Relaxed structures: HgTl2PbBr4

Biaxial strain was applied to HgTl2PbBr4 in the (010) plane. Positive strain is tensile. Indices refer to the conventional cell of the ordered crystal (C2/m). The atoms and the rest of the lattice relaxed, so that the only stress is the imposed one.

HgTl2PbBr4 (C2/m), relaxed in PBEsol:
{"group": "C2/m", "cell": {"a": 13.388, "b": 4.47, "c": 9.315, "beta": 111.64}, "sites": [["Br", "4i", 0.1285, 0.5, 0.9335], ["Br", "4i", 0.1523, 0, 0.3277], ["Hg", "2d", 0, 0.5, 0.5], ["Pb", "2a", 0, 0, 0], ["Tl", "4i", 0.1892, 0, 0.6986]]}

HgTl2PbBr4 (C2/m), -0.75% biaxial strain in the (010) plane, relaxed in r2SCAN:
{"group": "C2/m", "cell": {"a": 13.76, "b": 4.566, "c": 9.389, "beta": 111.54}, "sites": [["Br", "4i", 0.1256, 0.5, 0.9342], ["Br", "4i", 0.1519, 0, 0.3257], ["Hg", "2d", 0, 0.5, 0.5], ["Pb", "2a", 0, 0, 0], ["Tl", "4i", 0.1925, 0, 0.7011]]}

HgTl2PbBr4 (C2/m), -0.75% biaxial strain in the (010) plane, relaxed in PBEsol:
{"group": "C2/m", "cell": {"a": 13.286, "b": 4.508, "c": 9.243, "beta": 111.61}, "sites": [["Br", "4i", 0.1283, 0.5, 0.9333], ["Br", "4i", 0.1538, 0, 0.3286], ["Hg", "2d", 0, 0.5, 0.5], ["Pb", "2a", 0, 0, 0], ["Tl", "4i", 0.1879, 0, 0.6986]]}

HgTl2PbBr4 (C2/m), -1.5% biaxial strain in the (010) plane, relaxed in r2SCAN:
{"group": "C2/m", "cell": {"a": 13.656, "b": 4.603, "c": 9.318, "beta": 111.54}, "sites": [["Br", "4i", 0.1253, 0.5, 0.934], ["Br", "4i", 0.1534, 0, 0.3266], ["Hg", "2d", 0, 0.5, 0.5], ["Pb", "2a", 0, 0, 0], ["Tl", "4i", 0.1911, 0, 0.7011]]}

HgTl2PbBr4 (C2/m), -1.5% biaxial strain in the (010) plane, relaxed in PBEsol:
{"group": "C2/m", "cell": {"a": 13.186, "b": 4.547, "c": 9.173, "beta": 111.61}, "sites": [["Br", "4i", 0.128, 0.5, 0.9332], ["Br", "4i", 0.1555, 0, 0.3295], ["Hg", "2d", 0, 0.5, 0.5], ["Pb", "2a", 0, 0, 0], ["Tl", "4i", 0.1864, 0, 0.6987]]}

HgTl2PbBr4 (C2/m), -2.25% biaxial strain in the (010) plane, relaxed in r2SCAN:
{"group": "C2/m", "cell": {"a": 13.552, "b": 4.641, "c": 9.247, "beta": 111.54}, "sites": [["Br", "4i", 0.1251, 0.5, 0.9339], ["Br", "4i", 0.1549, 0, 0.3276], ["Hg", "2d", 0, 0.5, 0.5], ["Pb", "2a", 0, 0, 0], ["Tl", "4i", 0.1896, 0, 0.701]]}

HgTl2PbBr4 (C2/m), -2.25% biaxial strain in the (010) plane, relaxed in PBEsol:
{"group": "C2/m", "cell": {"a": 13.085, "b": 4.586, "c": 9.103, "beta": 111.61}, "sites": [["Br", "4i", 0.1277, 0.5, 0.9332], ["Br", "4i", 0.1573, 0, 0.3304], ["Hg", "2d", 0, 0.5, 0.5], ["Pb", "2a", 0, 0, 0], ["Tl", "4i", 0.1849, 0, 0.6987]]}

HgTl2PbBr4 (C2/m), -2.25% biaxial strain in the (010) plane, other dimensions held, relaxed in r2SCAN:
{"group": "C2/m", "cell": {"a": 13.552, "b": 4.531, "c": 9.247, "beta": 111.54}, "sites": [["Br", "4i", 0.1271, 0.5, 0.9337], ["Br", "4i", 0.1529, 0, 0.328], ["Hg", "2d", 0, 0.5, 0.5], ["Pb", "2a", 0, 0, 0], ["Tl", "4i", 0.1889, 0, 0.6999]]}

HgTl2PbBr4 (C2/m), -2.25% biaxial strain in the (010) plane, other dimensions held, relaxed in PBEsol:
{"group": "C2/m", "cell": {"a": 13.085, "b": 4.47, "c": 9.103, "beta": 111.61}, "sites": [["Br", "4i", 0.1297, 0.5, 0.9328], ["Br", "4i", 0.1548, 0, 0.3308], ["Hg", "2d", 0, 0.5, 0.5], ["Pb", "2a", 0, 0, 0], ["Tl", "4i", 0.1844, 0, 0.6977]]}
